Crystal record: HfZr2TiN4 (C2)

HfZr2TiN4 was modelled from HfZr2TiN4 (Pmm2; itself made from HfN by substitution) by rearranging the Ti and Zr atoms into a pattern of space group C2.

How was it computed?
We optimised the atoms and lattice with plane-wave PBE in VASP, keeping the symmetry. For comparison we relaxed it with the machine-learned potential SevenNet-l3i5.

Computing times, on virtual CPUs of a shared server
Method | k-points | One run
PBE (VASP) | 6×6×6 | 4.2 min on 8 CPUs
r2SCAN (VASP) | 6×6×6 | 5.8 min on 12 CPUs
SevenNet-l3i5 | n/a | 1.7 s on 1 CPU
One run is the wall time to compute the 16-atom cell from scratch, at fixed geometry with those k-points, plus any analysis of its bands, orbitals and charges, which differs between methods.

The density of states is a broadened average over interpolated bands, and can be 20% or more from the value at the Fermi level itself.

What does the calculation predict?
Formation energy (eV/atom): PBE gives −1.663, SevenNet-l3i5 gives −1.652
Volume per atom (Å³): PBE gives 11.44, SevenNet-l3i5 gives 11.57
Bulk modulus (GPa): SevenNet-l3i5 gives 260
Density of states within 0.4 eV of E_F (states/eV per atom): PBE gives 0.32

It has no band gap in PBE, and the states at the Fermi level are mainly Ti d and Zr d.

What is known of its stability?
At 0 K, SevenNet-l3i5 finds no imaginary vibration at the zone centre. In PBE another ordering, of space group Pmm2, lies 3 meV/atom lower.

Where are the atoms?
The crystal is monoclinic (C2). Its primitive cell in extended XYZ format, in Å:
16
Lattice="3.1351 5.4144 0 3.1183 -5.4047 0 -3.1267 -0.0049 -5.4111" pbc="T T T"
N 3.157 -1.375 -0.003
N -0.027 4.052 -5.375
N 0.027 -4.052 -5.375
N 3.096 1.384 -0.003
N 1.593 -1.367 -2.743
N 1.54 4.063 -2.701
N 1.526 -4.038 -2.743
N 1.595 1.351 -2.701
Ti 3.127 0.005 -3.614
Ti 1.559 -2.702 -4.506
Zr 0 0 -3.609
Zr 4.696 0.005 -0.894
Zr 1.558 0.005 -0.894
Zr 1.568 2.707 -4.508
Hf 3.136 2.702 -1.81
Hf 3.118 -2.692 -1.81